Magnetic moments of Ba3ScMnO6 (C2/c)

The starting structure is that of Sr3InNiO6 (R-3c), with Ni replaced by Mn, Sr replaced by Ba, and In replaced by Sc.

Method
VASP relaxed the atoms and the lattice in PBE+U, with PBE PAW potentials (O, Sc_sv, Mn_pv, Ba_sv_GW), a 520 eV cutoff, Gaussian smearing of 0.05 eV, U = 3.9 eV on Mn d and 3×3×3 k-points along the computed cell's own vectors. r2SCAN was run once at that geometry, with no U, from the same starting spins. The spins are collinear and spin–orbit coupling is left out, so no moment has an orbital part. An atom's moment is the part within a sphere round it, so the atoms' moments needn't add up to the cell's. In a test, such moments on V to Ni lay typically 0.2 to 0.4 μB from measured ordered moments. In a test, a search of spin orders like the one below ended with antiparallel spins for three in four known antiferromagnets, and with parallel ones for seven in eight ferromagnets.

Computing times, on virtual CPUs of a shared server
Method | k-points | Work | Runs | Total CPU time
PBE+U (VASP) | 3×3×3 | 1 cell of 22 atoms, relaxed | 18 | 6.4 h
r2SCAN (VASP) | 3×3×3 | 1 cell of 22 atoms, fixed geometry | 1 | 62 min
A total includes any relaxation, mostly from another method's geometry, and further runs for band edges, spin states, other properties or references, whose cells and meshes can differ.

The PBE+U formation energy is against the pure elements, each relaxed by the same method but with no U on Mn. It includes the fitted corrections of Wang et al. (2021) that the Materials Project uses: −0.687 eV for each O and −1.668 eV for each Mn. In a test on known compounds, such values lay typically 0.05 eV per atom from measured enthalpies, and over 0.18 in one case of ten. It doesn't show whether the crystal is stable against other compounds.

Results
Net spin moment of the 22-atom cell: PBE+U gives 8.00 μB, r2SCAN gives 8.00 μB
Formation energy: PBE+U gives −3.027 eV/atom
Volume: PBE+U gives 15.89 Å³ per atom

In PBE+U the state given has parallel spins, and a gap at the computed k-points. Its spins started with sizes of 5 μB on Mn. The crystal was first relaxed from a start with parallel spins, and one other pattern of signs was then tried at that geometry. The first state was taken further. The other had antiparallel spins that cancel, and lay 13 meV per atom of Mn above it. An order that wasn't tried may lie lower. While the symmetry was kept, the lowest of these states had partly filled d levels and no gap. So it was relaxed again with no symmetry, which lets the d orbitals fill otherwise. That lowered it by 33 meV per atom, and gave the structure and values here. The orders weren't compared again. Any distortions of under 0.02 Å were then averaged out. The crystal started in the space group R-3c and ended in C2/c. That change may belong to this one state at 0 K, and need not be seen in a sample.

Structure
The crystal is monoclinic (C2/c). Its 22-atom cell in POSCAR format:
Ba3ScMnO6
1.0
5.0609 3.0389 3.6836
-5.2835 3.0504 3.9794
-0.1013 -5.9023 3.6836
O Sc Mn Ba
12 2 2 6
Direct
0.0271 0.7031 0.8861
0.7206 0.9018 0.0173
0.908 0.0318 0.7286
0.5161 0.4018 0.2218
0.3849 0.2031 0.5283
0.2275 0.5318 0.4092
0.9708 0.2952 0.1142
0.2774 0.0965 0.983
0.0899 0.9665 0.2716
0.4819 0.5965 0.7785
0.613 0.7952 0.472
0.7705 0.4665 0.5911
0.753 0.7491 0.7461
0.245 0.2491 0.2542
0.999 0.9991 0.0001
0.499 0.4991 0.5001
0.1119 0.3843 0.7526
0.3872 0.7491 0.1119
0.7465 0.1139 0.3872
0.6108 0.2491 0.8883
0.2514 0.8843 0.613
0.8861 0.6139 0.2477

Spin moments in μB, in the same order of atoms:
PBE+U: 0.05 −0.02 −0.03 −0.02 0.05 −0.03 0.05 −0.02 −0.03 −0.02 0.05 −0.03 0.01 0.01 3.84 3.84 0.00 0.00 0.00 0.00 0.00 0.00
r2SCAN: 0.07 0.00 0.00 0.00 0.07 0.00 0.07 0.00 0.00 0.00 0.07 0.00 0.00 0.00 3.69 3.69 0.00 0.00 0.00 0.00 0.00 0.00